Relaxed structures: LaNi2P2

Hydrostatic pressure was applied to LaNi2P2. The atoms and the lattice relaxed at each pressure.

LaNi2P2 (I4/mmm), relaxed in SCAN (VASP):
{"group": "I4/mmm", "cell": {"a": 3.975, "c": 9.689}, "sites": [["La", "2a", 0, 0, 0], ["Ni", "4d", 0, 0.5, 0.25], ["P", "4e", 0, 0, 0.3648]]}

LaNi2P2 (I4/mmm), relaxed in MS0 (VASP):
{"group": "I4/mmm", "cell": {"a": 3.982, "c": 9.563}, "sites": [["La", "2a", 0, 0, 0], ["Ni", "4d", 0, 0.5, 0.25], ["P", "4e", 0, 0, 0.3676]]}

LaNi2P2 (I4/mmm), relaxed in HSE06 (our DFT code):
{"group": "I4/mmm", "cell": {"a": 4.007, "c": 9.406}, "sites": [["La", "2a", 0, 0, 0], ["Ni", "4d", 0, 0.5, 0.25], ["P", "4e", 0, 0, 0.3702]]}

LaNi2P2 (I4/mmm), relaxed in optB88-vdW (CP2K) (doubtful: it relaxed to a cell whose proportions differ from the given one's by over 8%):
{"group": "I4/mmm", "cell": {"a": 3.962, "c": 10.409}, "sites": [["La", "2a", 0, 0, 0], ["Ni", "4d", 0, 0.5, 0.25], ["P", "4e", 0, 0, 0.3587]]}

LaNi2P2 (I4/mmm), at 2.5 GPa, relaxed in r2SCAN (our DFT code):
{"group": "I4/mmm", "cell": {"a": 3.976, "c": 9.562}, "sites": [["La", "2a", 0, 0, 0], ["Ni", "4d", 0, 0.5, 0.25], ["P", "4e", 0, 0, 0.3676]]}

LaNi2P2 (I4/mmm), at 2.5 GPa, relaxed in PBEsol (our DFT code):
{"group": "I4/mmm", "cell": {"a": 3.941, "c": 9.441}, "sites": [["La", "2a", 0, 0, 0], ["Ni", "4d", 0, 0.5, 0.25], ["P", "4e", 0, 0, 0.3702]]}

LaNi2P2 (I4/mmm), at 2.5 GPa, relaxed in LDA (VASP):
{"group": "I4/mmm", "cell": {"a": 3.921, "c": 9.375}, "sites": [["La", "2a", 0, 0, 0], ["Ni", "4d", 0, 0.5, 0.25], ["P", "4e", 0, 0, 0.3698]]}

LaNi2P2 (I4/mmm), at 2.5 GPa, relaxed in SCAN (VASP):
{"group": "I4/mmm", "cell": {"a": 3.963, "c": 9.533}, "sites": [["La", "2a", 0, 0, 0], ["Ni", "4d", 0, 0.5, 0.25], ["P", "4e", 0, 0, 0.3673]]}

LaNi2P2 (I4/mmm), at 2.5 GPa, relaxed in MS0 (VASP):
{"group": "I4/mmm", "cell": {"a": 3.965, "c": 9.45}, "sites": [["La", "2a", 0, 0, 0], ["Ni", "4d", 0, 0.5, 0.25], ["P", "4e", 0, 0, 0.3694]]}

LaNi2P2 (I4/mmm), at 2.5 GPa, relaxed in HSE06 (our DFT code):
{"group": "I4/mmm", "cell": {"a": 3.987, "c": 9.343}, "sites": [["La", "2a", 0, 0, 0], ["Ni", "4d", 0, 0.5, 0.25], ["P", "4e", 0, 0, 0.371]]}

LaNi2P2 (I4/mmm), at 2.5 GPa, relaxed in optB88-vdW (CP2K):
{"group": "I4/mmm", "cell": {"a": 4.01, "c": 9.685}, "sites": [["La", "2a", 0, 0, 0], ["Ni", "4d", 0, 0.5, 0.25], ["P", "4e", 0, 0, 0.367]]}

LaNi2P2 (I4/mmm), at 5 GPa, relaxed in r2SCAN (our DFT code):
{"group": "I4/mmm", "cell": {"a": 3.959, "c": 9.472}, "sites": [["La", "2a", 0, 0, 0], ["Ni", "4d", 0, 0.5, 0.25], ["P", "4e", 0, 0, 0.3688]]}

LaNi2P2 (I4/mmm), at 5 GPa, relaxed in PBEsol (our DFT code):
{"group": "I4/mmm", "cell": {"a": 3.923, "c": 9.376}, "sites": [["La", "2a", 0, 0, 0], ["Ni", "4d", 0, 0.5, 0.25], ["P", "4e", 0, 0, 0.371]]}

LaNi2P2 (I4/mmm), at 5 GPa, relaxed in LDA (VASP):
{"group": "I4/mmm", "cell": {"a": 3.905, "c": 9.313}, "sites": [["La", "2a", 0, 0, 0], ["Ni", "4d", 0, 0.5, 0.25], ["P", "4e", 0, 0, 0.3706]]}

LaNi2P2 (I4/mmm), at 5 GPa, relaxed in SCAN (VASP):
{"group": "I4/mmm", "cell": {"a": 3.946, "c": 9.446}, "sites": [["La", "2a", 0, 0, 0], ["Ni", "4d", 0, 0.5, 0.25], ["P", "4e", 0, 0, 0.3687]]}

LaNi2P2 (I4/mmm), at 5 GPa, relaxed in MS0 (VASP):
{"group": "I4/mmm", "cell": {"a": 3.947, "c": 9.374}, "sites": [["La", "2a", 0, 0, 0], ["Ni", "4d", 0, 0.5, 0.25], ["P", "4e", 0, 0, 0.3705]]}

LaNi2P2 (I4/mmm), at 5 GPa, relaxed in HSE06 (our DFT code):
{"group": "I4/mmm", "cell": {"a": 3.968, "c": 9.287}, "sites": [["La", "2a", 0, 0, 0], ["Ni", "4d", 0, 0.5, 0.25], ["P", "4e", 0, 0, 0.3717]]}

LaNi2P2 (I4/mmm), at 5 GPa, relaxed in optB88-vdW (CP2K):
{"group": "I4/mmm", "cell": {"a": 3.993, "c": 9.576}, "sites": [["La", "2a", 0, 0, 0], ["Ni", "4d", 0, 0.5, 0.25], ["P", "4e", 0, 0, 0.3685]]}

LaNi2P2 (I4/mmm), at 7.5 GPa, relaxed in r2SCAN (our DFT code):
{"group": "I4/mmm", "cell": {"a": 3.943, "c": 9.399}, "sites": [["La", "2a", 0, 0, 0], ["Ni", "4d", 0, 0.5, 0.25], ["P", "4e", 0, 0, 0.3698]]}

LaNi2P2 (I4/mmm), at 7.5 GPa, relaxed in PBEsol (our DFT code):
{"group": "I4/mmm", "cell": {"a": 3.907, "c": 9.318}, "sites": [["La", "2a", 0, 0, 0], ["Ni", "4d", 0, 0.5, 0.25], ["P", "4e", 0, 0, 0.3716]]}

LaNi2P2 (I4/mmm), at 7.5 GPa, relaxed in LDA (VASP):
{"group": "I4/mmm", "cell": {"a": 3.889, "c": 9.257}, "sites": [["La", "2a", 0, 0, 0], ["Ni", "4d", 0, 0.5, 0.25], ["P", "4e", 0, 0, 0.3712]]}

LaNi2P2 (I4/mmm), at 7.5 GPa, relaxed in SCAN (VASP):
{"group": "I4/mmm", "cell": {"a": 3.93, "c": 9.377}, "sites": [["La", "2a", 0, 0, 0], ["Ni", "4d", 0, 0.5, 0.25], ["P", "4e", 0, 0, 0.3697]]}

LaNi2P2 (I4/mmm), at 7.5 GPa, relaxed in HSE06 (our DFT code):
{"group": "I4/mmm", "cell": {"a": 3.949, "c": 9.236}, "sites": [["La", "2a", 0, 0, 0], ["Ni", "4d", 0, 0.5, 0.25], ["P", "4e", 0, 0, 0.3722]]}

LaNi2P2 (I4/mmm), at 7.5 GPa, relaxed in optB88-vdW (CP2K):
{"group": "I4/mmm", "cell": {"a": 3.976, "c": 9.493}, "sites": [["La", "2a", 0, 0, 0], ["Ni", "4d", 0, 0.5, 0.25], ["P", "4e", 0, 0, 0.3696]]}
